Relaxed structures: CuGaCl4

In CuGaCl4, every Cu atom was replaced by Li or Au. Each began in the structure of CuGaCl4, and the atoms and the lattice relaxed within its symmetry.

CuGaCl4 (I-4), relaxed in PBEsol (GPAW):
{"group": "I-4", "cell": {"a": 5.438, "c": 10.088}, "sites": [["Cl", "8g", 0.236, 0.2612, 0.8753], ["Cu", "2a", 0, 0, 0], ["Ga", "2d", 0, 0.5, 0.75]]}

CuGaCl4 (I-4), relaxed in PBEsol+U (VASP):
{"group": "I-4", "cell": {"a": 5.496, "c": 9.958}, "sites": [["Cl", "8g", 0.2292, 0.2642, 0.8749], ["Cu", "2a", 0, 0, 0], ["Ga", "2d", 0, 0.5, 0.75]]}

CuGaCl4 (I-4), relaxed in r2SCAN (VASP):
{"group": "I-4", "cell": {"a": 5.442, "c": 10.143}, "sites": [["Cl", "8g", 0.2345, 0.2653, 0.8735], ["Cu", "2a", 0, 0, 0], ["Ga", "2d", 0, 0.5, 0.75]]}

CuGaCl4 (I-4), relaxed in r2SCANh (VASP):
{"group": "I-4", "cell": {"a": 5.435, "c": 10.159}, "sites": [["Cl", "8g", 0.2332, 0.735, 0.627], ["Cu", "2a", 0, 0, 0], ["Ga", "2d", 0, 0.5, 0.75]]}

CuGaCl4 (I-4), relaxed in WC (SIESTA):
{"group": "I-4", "cell": {"a": 5.376, "c": 10.082}, "sites": [["Cl", "8g", 0.2364, 0.7455, 0.625], ["Cu", "2a", 0, 0, 0], ["Ga", "2d", 0, 0.5, 0.75]]}

LiGaCl4 (I-4), relaxed in PBEsol (GPAW):
{"group": "I-4", "cell": {"a": 5.719, "c": 9.932}, "sites": [["Cl", "8g", 0.2243, 0.7265, 0.6242], ["Ga", "2d", 0, 0.5, 0.75], ["Li", "2a", 0, 0, 0]]}

LiGaCl4 (I-4), relaxed in r2SCAN (VASP):
{"group": "I-4", "cell": {"a": 5.595, "c": 10.152}, "sites": [["Cl", "8g", 0.227, 0.7276, 0.6271], ["Ga", "2d", 0, 0.5, 0.75], ["Li", "2a", 0, 0, 0]]}

LiGaCl4 (I-4), relaxed in HSE06 (VASP):
{"group": "I-4", "cell": {"a": 5.96, "c": 9.92}, "sites": [["Cl", "8g", 0.2033, 0.2754, 0.8747], ["Ga", "2d", 0, 0.5, 0.75], ["Li", "2a", 0, 0, 0]]}

LiGaCl4 (I-4), relaxed in WC (SIESTA):
{"group": "I-4", "cell": {"a": 5.679, "c": 9.974}, "sites": [["Cl", "8g", 0.2207, 0.7347, 0.6247], ["Ga", "2d", 0, 0.5, 0.75], ["Li", "2a", 0, 0, 0]]}

AuGaCl4 (I-4), unstable to distortion according to a learned potential, relaxed in PBEsol+U (VASP):
{"group": "I-4", "cell": {"a": 5.651, "c": 10.213}, "sites": [["Au", "2a", 0, 0, 0], ["Cl", "8g", 0.207, 0.7448, 0.629], ["Ga", "2d", 0, 0.5, 0.75]]}

AuGaCl4 (I-4), unstable to distortion according to a learned potential, relaxed in r2SCAN (VASP):
{"group": "I-4", "cell": {"a": 5.678, "c": 10.296}, "sites": [["Au", "2a", 0, 0, 0], ["Cl", "8g", 0.2028, 0.7471, 0.6304], ["Ga", "2d", 0, 0.5, 0.75]]}

AuGaCl4 (I-4), unstable to distortion according to a learned potential, relaxed in r2SCANh (VASP):
{"group": "I-4", "cell": {"a": 5.698, "c": 10.252}, "sites": [["Au", "2a", 0, 0, 0], ["Cl", "8g", 0.2018, 0.7455, 0.6302], ["Ga", "2d", 0, 0.5, 0.75]]}

AuGaCl4 (I-4), unstable to distortion according to a learned potential, relaxed in HSE06 (VASP):
{"group": "I-4", "cell": {"a": 5.96, "c": 10.386}, "sites": [["Au", "2a", 0, 0, 0], ["Cl", "8g", 0.2051, 0.7234, 0.6306], ["Ga", "2d", 0, 0.5, 0.75]]}

AuGaCl4 (I-4), unstable to distortion according to a learned potential, relaxed in WC (SIESTA):
{"group": "I-4", "cell": {"a": 5.625, "c": 10.169}, "sites": [["Au", "2a", 0, 0, 0], ["Cl", "8g", 0.2033, 0.7577, 0.6287], ["Ga", "2d", 0, 0.5, 0.75]]}
